Relaxed structures: Co2Ni5Al7

Biaxial strain was applied to Co2Ni5Al7 in the (010) plane. Positive strain is tensile. The atoms and the rest of the lattice relaxed, so that the only stress is the imposed one.

Co2Ni5Al7 (P2/m), -1.2% biaxial strain in the (010) plane, relaxed in LDA (VASP):
{"group": "P2/m", "cell": {"a": 6.266, "b": 2.848, "c": 8.893, "beta": 98.32}, "sites": [["Al", "1f", 0, 0.5, 0.5], ["Al", "2n", 0.1439, 0.5, 0.2138], ["Al", "2n", 0.2898, 0.5, 0.9292], ["Al", "2n", 0.4305, 0.5, 0.6446], ["Co", "2m", 0.4259, 0, 0.1423], ["Ni", "1a", 0, 0, 0], ["Ni", "2m", 0.1442, 0, 0.715], ["Ni", "2m", 0.2854, 0, 0.4278]]}

Co2Ni5Al7 (P2/m), +1.2% biaxial strain in the (010) plane, relaxed in LDA (VASP):
{"group": "P2/m", "cell": {"a": 6.418, "b": 2.764, "c": 9.109, "beta": 98.32}, "sites": [["Al", "1f", 0, 0.5, 0.5], ["Al", "2n", 0.1463, 0.5, 0.2138], ["Al", "2n", 0.2899, 0.5, 0.9296], ["Al", "2n", 0.4285, 0.5, 0.6452], ["Co", "2m", 0.4277, 0, 0.142], ["Ni", "1a", 0, 0, 0], ["Ni", "2m", 0.1411, 0, 0.7164], ["Ni", "2m", 0.2873, 0, 0.428]]}

Co2Ni5Al7 (P2/m), +2.4% biaxial strain in the (010) plane, relaxed in LDA (VASP):
{"group": "P2/m", "cell": {"a": 6.494, "b": 2.733, "c": 9.217, "beta": 98.32}, "sites": [["Al", "1f", 0, 0.5, 0.5], ["Al", "2n", 0.148, 0.5, 0.2135], ["Al", "2n", 0.29, 0.5, 0.93], ["Al", "2n", 0.4274, 0.5, 0.6457], ["Co", "2m", 0.4289, 0, 0.1419], ["Ni", "1a", 0, 0, 0], ["Ni", "2m", 0.1394, 0, 0.7172], ["Ni", "2m", 0.2882, 0, 0.4281]]}

Co2Ni5Al7 (P2/m), +2.4% biaxial strain in the (010) plane, other dimensions held, relaxed in LDA (VASP):
{"group": "P2/m", "cell": {"a": 6.494, "b": 2.8, "c": 9.217, "beta": 98.32}, "sites": [["Al", "1f", 0, 0.5, 0.5], ["Al", "2n", 0.1467, 0.5, 0.2136], ["Al", "2n", 0.2902, 0.5, 0.9297], ["Al", "2n", 0.4285, 0.5, 0.6454], ["Co", "2m", 0.4277, 0, 0.1419], ["Ni", "1a", 0, 0, 0], ["Ni", "2m", 0.1408, 0, 0.7167], ["Ni", "2m", 0.2874, 0, 0.428]]}
